Relaxed structures: TiTaAl6

Biaxial strain was applied to TiTaAl6 in the (010) plane. Positive strain is tensile. Indices refer to the conventional cell of the ordered crystal (Cmmm). On the tetragonal axes of the simpler crystal in which Ti and Ta aren't told apart, (010) is of the type {001}. The atoms and the rest of the lattice relaxed, so that the only stress is the imposed one.

TiTaAl6 (Cmmm), -3% biaxial strain in the (010) plane, relaxed in r2SCAN (VASP):
{"group": "Cmmm", "cell": {"a": 5.244, "b": 8.65, "c": 5.247}, "sites": [["Al", "2b", 0, 0.5, 0], ["Al", "2d", 0, 0, 0.5], ["Al", "8m", 0.25, 0.25, 0.249], ["Ta", "2c", 0, 0.5, 0.5], ["Ti", "2a", 0, 0, 0]]}

TiTaAl6 (Cmmm), -3% biaxial strain in the (010) plane, relaxed in PBE (GPAW):
{"group": "Cmmm", "cell": {"a": 5.281, "b": 8.721, "c": 5.283}, "sites": [["Al", "2b", 0, 0.5, 0], ["Al", "2d", 0, 0, 0.5], ["Al", "8m", 0.25, 0.25, 0.2488], ["Ta", "2c", 0, 0.5, 0.5], ["Ti", "2a", 0, 0, 0]]}

TiTaAl6 (Cmmm), -1.5% biaxial strain in the (010) plane, relaxed in r2SCAN (VASP):
{"group": "Cmmm", "cell": {"a": 5.325, "b": 8.602, "c": 5.328}, "sites": [["Al", "2b", 0, 0.5, 0], ["Al", "2d", 0, 0, 0.5], ["Al", "8m", 0.25, 0.25, 0.249], ["Ta", "2c", 0, 0.5, 0.5], ["Ti", "2a", 0, 0, 0]]}

TiTaAl6 (Cmmm), -1.5% biaxial strain in the (010) plane, relaxed in PBE (GPAW):
{"group": "Cmmm", "cell": {"a": 5.363, "b": 8.671, "c": 5.365}, "sites": [["Al", "2b", 0, 0.5, 0], ["Al", "2d", 0, 0, 0.5], ["Al", "8m", 0.25, 0.25, 0.2489], ["Ta", "2c", 0, 0.5, 0.5], ["Ti", "2a", 0, 0, 0]]}

TiTaAl6 (Cmmm), +1.5% biaxial strain in the (010) plane, relaxed in r2SCAN (VASP):
{"group": "Cmmm", "cell": {"a": 5.487, "b": 8.499, "c": 5.491}, "sites": [["Al", "2b", 0, 0.5, 0], ["Al", "2d", 0, 0, 0.5], ["Al", "8m", 0.25, 0.25, 0.2494], ["Ta", "2c", 0, 0.5, 0.5], ["Ti", "2a", 0, 0, 0]]}

TiTaAl6 (Cmmm), +1.5% biaxial strain in the (010) plane, relaxed in PBE (GPAW):
{"group": "Cmmm", "cell": {"a": 5.526, "b": 8.565, "c": 5.528}, "sites": [["Al", "2b", 0, 0.5, 0], ["Al", "2d", 0, 0, 0.5], ["Al", "8m", 0.25, 0.25, 0.2492], ["Ta", "2c", 0, 0.5, 0.5], ["Ti", "2a", 0, 0, 0]]}

TiTaAl6 (Cmmm), +3% biaxial strain in the (010) plane, relaxed in r2SCAN (VASP):
{"group": "Cmmm", "cell": {"a": 5.569, "b": 8.443, "c": 5.572}, "sites": [["Al", "2b", 0, 0.5, 0], ["Al", "2d", 0, 0, 0.5], ["Al", "8m", 0.25, 0.25, 0.2497], ["Ta", "2c", 0, 0.5, 0.5], ["Ti", "2a", 0, 0, 0]]}

TiTaAl6 (Cmmm), +3% biaxial strain in the (010) plane, relaxed in PBE (GPAW):
{"group": "Cmmm", "cell": {"a": 5.608, "b": 8.508, "c": 5.61}, "sites": [["Al", "2b", 0, 0.5, 0], ["Al", "2d", 0, 0, 0.5], ["Al", "8m", 0.25, 0.25, 0.2495], ["Ta", "2c", 0, 0.5, 0.5], ["Ti", "2a", 0, 0, 0]]}

TiTaAl6 (Cmmm), +3% biaxial strain in the (010) plane, relaxed in PBEsol (VASP):
{"group": "Cmmm", "cell": {"a": 5.563, "b": 8.441, "c": 5.566}, "sites": [["Al", "2b", 0, 0.5, 0], ["Al", "2d", 0, 0, 0.5], ["Al", "8m", 0.25, 0.25, 0.2494], ["Ta", "2c", 0, 0.5, 0.5], ["Ti", "2a", 0, 0, 0]]}

TiTaAl6 (Cmmm), +3% biaxial strain in the (010) plane, other dimensions held, relaxed in r2SCAN (VASP):
{"group": "Cmmm", "cell": {"a": 5.569, "b": 8.552, "c": 5.572}, "sites": [["Al", "2b", 0, 0.5, 0], ["Al", "2d", 0, 0, 0.5], ["Al", "8m", 0.25, 0.25, 0.2497], ["Ta", "2c", 0, 0.5, 0.5], ["Ti", "2a", 0, 0, 0]]}

TiTaAl6 (Cmmm), +3% biaxial strain in the (010) plane, other dimensions held, relaxed in PBE (GPAW):
{"group": "Cmmm", "cell": {"a": 5.608, "b": 8.62, "c": 5.61}, "sites": [["Al", "2b", 0, 0.5, 0], ["Al", "2d", 0, 0, 0.5], ["Al", "8m", 0.25, 0.25, 0.2495], ["Ta", "2c", 0, 0.5, 0.5], ["Ti", "2a", 0, 0, 0]]}
